Relaxed structures: YWN3

One point defect at a time was put into YWN3: N vacancy (4-fold site); W vacancy; W interstitial. The perfect cell has 30 atoms. Its lattice was held, and the atoms relaxed.

YWN3 (Cmcm), relaxed in r2SCAN:
{"group": "Cmcm", "cell": {"a": 3.434, "b": 13.166, "c": 6.029}, "sites": [["N", "4c", 0, 0.0035, 0.25], ["N", "8f", 0, 0.3404, 0.5186], ["W", "4c", 0, 0.429, 0.75], ["Y", "4c", 0, 0.1846, 0.75]]}

YWN3 (Cmcm), relaxed in PBEsol:
{"group": "Cmcm", "cell": {"a": 3.431, "b": 13.013, "c": 5.979}, "sites": [["N", "4c", 0, 0.0015, 0.25], ["N", "8f", 0, 0.3404, 0.5173], ["W", "4c", 0, 0.431, 0.75], ["Y", "4c", 0, 0.186, 0.75]]}

A neutral N vacancy (4-fold site) in YWN3 (Cmcm), 30-atom cell, relaxed in r2SCAN:
29
Lattice="3.434 0 -6.0292 -5.151 6.583 0 5.151 6.583 0" pbc="T T T"
N 0.031 8.577 -5.92
N 6.826 8.706 -5.926
N 3.442 8.752 -5.941
W 3.464 7.584 -4.551
Y 5.156 4.106 -4.54
Y 1.757 4.237 -4.546
N 5.151 6.64 -4.528
N -1.79 6.672 -4.509
N 1.785 6.655 -4.516
W 0.002 7.453 -4.477
W 6.825 7.579 -4.5
Y 3.399 10.809 -4.52
N 1.635 2.22 -3.124
N 0.006 8.65 -3.117
N 3.506 8.776 -3.138
N 3.464 4.449 -2.922
N 1.689 11.031 -2.884
N -1.699 6.503 -1.563
N 1.719 6.501 -1.563
W -3.434 5.634 -1.504
W 3.432 5.604 -1.516
N 5.139 6.488 -1.511
Y -1.727 8.998 -1.536
Y 1.728 9.018 -1.53
Y -0.002 2.266 -1.417
W 0.007 5.711 -1.4
N 0.011 4.391 -0.168
N 3.425 4.451 -0.111
N -3.435 4.546 -0.049

A neutral N vacancy (4-fold site) in YWN3 (Cmcm), 30-atom cell, relaxed in PBEsol:
29
Lattice="3.4308 0 -5.9795 -5.1463 6.5065 0 5.1463 6.5065 0" pbc="T T T"
N 0.036 8.472 -5.886
N 6.818 8.597 -5.885
N 3.435 8.656 -5.901
Y 5.152 4.042 -4.505
Y 1.757 4.163 -4.511
N 5.144 6.532 -4.493
N -1.782 6.569 -4.47
N 1.778 6.551 -4.477
W 3.459 7.468 -4.52
W 6.819 7.461 -4.46
Y 3.393 10.661 -4.485
W 0.002 7.343 -4.442
N 1.635 2.192 -3.092
N 0.008 8.558 -3.09
N 3.502 8.666 -3.105
N 3.459 4.405 -2.909
N 1.693 10.911 -2.867
N -1.693 6.457 -1.551
N 1.712 6.458 -1.553
W -3.427 5.598 -1.488
W 3.426 5.567 -1.504
N 5.135 6.431 -1.497
Y -1.726 8.914 -1.529
Y 1.726 8.933 -1.514
Y -0.004 2.26 -1.407
W 0.009 5.676 -1.366
N 0.009 4.326 -0.16
N 3.42 4.403 -0.102
N -3.431 4.496 -0.034

A neutral W vacancy in YWN3 (Cmcm), 30-atom cell, spin-polarized, relaxed in r2SCAN:
29
Lattice="3.434 0 -6.0292 -5.151 6.583 0 5.151 6.583 0" pbc="T T T"
N 3.432 8.699 -5.951
N 1.757 2.169 -5.905
N -0.034 8.691 -5.858
N 5.175 6.644 -4.597
W 3.446 7.528 -4.58
Y 1.717 4.245 -4.522
Y 5.166 4.158 -4.494
N 1.717 6.646 -4.522
W -0.012 7.528 -4.464
W 6.868 7.577 -4.522
Y 3.419 10.741 -4.55
N -1.741 6.644 -4.446
N 3.468 8.691 -3.186
N 1.677 2.169 -3.139
N 0.002 8.699 -3.092
N -0.015 4.331 -2.932
N 3.442 4.465 -2.939
N 1.724 11.011 -2.926
Y 0 2.426 -1.507
W -3.496 5.588 -1.514
W 3.496 5.588 -1.501
N -1.969 6.642 -1.51
N 1.969 6.642 -1.505
N 5.151 6.554 -1.507
Y -1.732 8.967 -1.505
Y 1.732 8.967 -1.51
N 0.015 4.331 -0.082
N 3.427 4.428 -0.088
N -3.442 4.465 -0.075

A neutral W vacancy in YWN3 (Cmcm), 30-atom cell, spin-polarized, relaxed in PBEsol:
29
Lattice="3.4308 0 -5.9795 -5.1463 6.5065 0 5.1463 6.5065 0" pbc="T T T"
N 1.746 2.125 -5.87
N 3.432 8.584 -5.903
N -0.034 8.589 -5.831
Y 5.152 4.095 -4.48
Y 1.715 4.174 -4.485
N 1.715 6.546 -4.485
N 5.166 6.537 -4.531
W 3.443 7.412 -4.529
W 6.862 7.456 -4.485
Y 3.425 10.602 -4.489
N -1.735 6.537 -4.438
W -0.012 7.412 -4.44
N 1.685 2.125 -3.099
N -0.001 8.584 -3.066
N 3.464 8.589 -3.138
N -0.005 4.297 -2.959
N 3.45 4.399 -2.921
N 1.714 10.883 -2.91
Y 0 2.481 -1.495
W -3.5 5.555 -1.496
W 3.5 5.555 -1.494
N 5.146 6.541 -1.495
N -1.988 6.587 -1.489
N 1.988 6.587 -1.501
Y -1.726 8.878 -1.491
Y 1.726 8.878 -1.499
N 3.433 4.377 -0.079
N 1.696 10.905 -0.068
N 0.005 4.297 -0.031

A neutral W interstitial in YWN3 (Cmcm), 30-atom cell, relaxed in r2SCAN:
31
Lattice="3.434 0 -6.0292 -5.151 6.583 0 5.151 6.583 0" pbc="T T T"
N 0.189 8.391 -6.015
N 6.763 8.83 -5.967
N 3.431 8.695 -5.765
Y 5.165 4.083 -4.684
Y 1.696 4.339 -4.653
N -1.898 6.771 -4.64
N 5.314 6.567 -4.476
W 6.821 7.695 -4.541
Y 3.395 10.87 -4.546
W 0.003 7.261 -4.316
N 2.088 6.669 -4.221
W 3.762 7.656 -4.173
N -0.027 5.341 -3.445
N 1.54 2.367 -3.176
N -0.024 8.648 -3.167
N 3.439 4.578 -3.065
N 3.621 9.023 -2.962
N 1.587 10.971 -3.009
Y -1.831 9.271 -1.925
N -1.897 6.448 -1.712
W 1.538 12.168 -1.662
W 3.356 5.669 -1.59
N 5.025 6.557 -1.616
W 0.038 5.706 -1.516
Y 1.692 9.021 -1.529
N 1.707 6.593 -1.437
Y 0.016 2.243 -1.288
N 0.071 4.351 -0.304
N 3.404 4.431 -0.261
N 1.596 11.076 -0.232
W -1.484 7.399 -0.052

A neutral W interstitial in YWN3 (Cmcm), 30-atom cell, relaxed in PBEsol:
31
Lattice="3.4308 0 -5.9795 -5.1463 6.5065 0 5.1463 6.5065 0" pbc="T T T"
W 2.191 7.406 -5.908
N 6.666 8.78 -5.92
N 3.621 8.579 -5.545
Y 5.178 4.03 -4.672
N -1.846 6.774 -4.673
Y 1.645 4.236 -4.629
N 5.338 6.37 -4.555
W 6.773 7.548 -4.569
Y 3.401 10.698 -4.508
W 0.067 7.2 -4.298
N 2.08 6.604 -4.142
W 3.89 7.472 -3.803
N -0.047 5.267 -3.417
N 1.349 2.222 -3.157
N -0.019 8.595 -3.157
N 3.361 4.413 -3.138
N 1.625 10.934 -2.982
N 3.594 8.984 -2.799
Y -1.955 9.031 -2.006
N 4.914 6.528 -1.887
W 3.277 5.543 -1.68
W 1.557 12.178 -1.681
N -1.824 6.5 -1.639
W 0.012 5.621 -1.507
Y 1.644 9.005 -1.514
N 1.657 6.5 -1.429
Y -0.028 2.164 -1.126
N 0.045 4.276 -0.272
N 3.452 4.331 -0.31
N 1.564 11.112 -0.23
N -3.142 8.236 -0.035
